Relaxed structures: Ti3CN2

In Ti3CN2, every Ti atom was replaced by Cr, Zr or Hf. Each began in the structure of Ti3CN2, and the atoms and the lattice relaxed within its symmetry.

Ti3CN2 (P-3m1), relaxed in MS2 (GPAW):
{"group": "P-3m1", "cell": {"a": 3.016, "c": 14.788}, "sites": [["C", "2d", "1/3", "2/3", 0.8323], ["N", "1a", 0, 0, 0], ["N", "1b", 0, 0, 0.5], ["N", "2d", "1/3", "2/3", 0.3361], ["Ti", "2c", 0, 0, 0.2504], ["Ti", "2d", "1/3", "2/3", 0.0848], ["Ti", "2d", "1/3", "2/3", 0.5819]]}

Zr3CN2 (P-3m1), relaxed in PBEsol (VASP):
{"group": "P-3m1", "cell": {"a": 3.253, "c": 15.892}, "sites": [["C", "2d", "1/3", "2/3", 0.8322], ["N", "1a", 0, 0, 0], ["N", "1b", 0, 0, 0.5], ["N", "2d", "1/3", "2/3", 0.3368], ["Zr", "2c", 0, 0, 0.2511], ["Zr", "2d", "1/3", "2/3", 0.0848], ["Zr", "2d", "1/3", "2/3", 0.5817]]}

Hf3CN2 (P-3m1), relaxed in PBEsol (VASP):
{"group": "P-3m1", "cell": {"a": 3.208, "c": 15.664}, "sites": [["C", "2d", "1/3", "2/3", 0.8321], ["Hf", "2c", 0, 0, 0.2506], ["Hf", "2d", "1/3", "2/3", 0.0852], ["Hf", "2d", "1/3", "2/3", 0.5817], ["N", "1a", 0, 0, 0], ["N", "1b", 0, 0, 0.5], ["N", "2d", "1/3", "2/3", 0.3368]]}

Hf3CN2 (P-3m1), relaxed in MS2 (GPAW):
{"group": "P-3m1", "cell": {"a": 3.22, "c": 15.735}, "sites": [["C", "2d", "1/3", "2/3", 0.8322], ["Hf", "2c", 0, 0, 0.2503], ["Hf", "2d", "1/3", "2/3", 0.0854], ["Hf", "2d", "1/3", "2/3", 0.5816], ["N", "1a", 0, 0, 0], ["N", "1b", 0, 0, 0.5], ["N", "2d", "1/3", "2/3", 0.3368]]}

Hf3CN2 (P-3m1), held on the lattice of Ti3CN2, relaxed in PBEsol (VASP):
{"group": "P-3m1", "cell": {"a": 2.994, "c": 14.684}, "sites": [["C", "2d", "1/3", "2/3", 0.8323], ["Hf", "2c", 0, 0, 0.2513], ["Hf", "2d", "1/3", "2/3", 0.0842], ["Hf", "2d", "1/3", "2/3", 0.582], ["N", "1a", 0, 0, 0], ["N", "1b", 0, 0, 0.5], ["N", "2d", "1/3", "2/3", 0.3359]]}
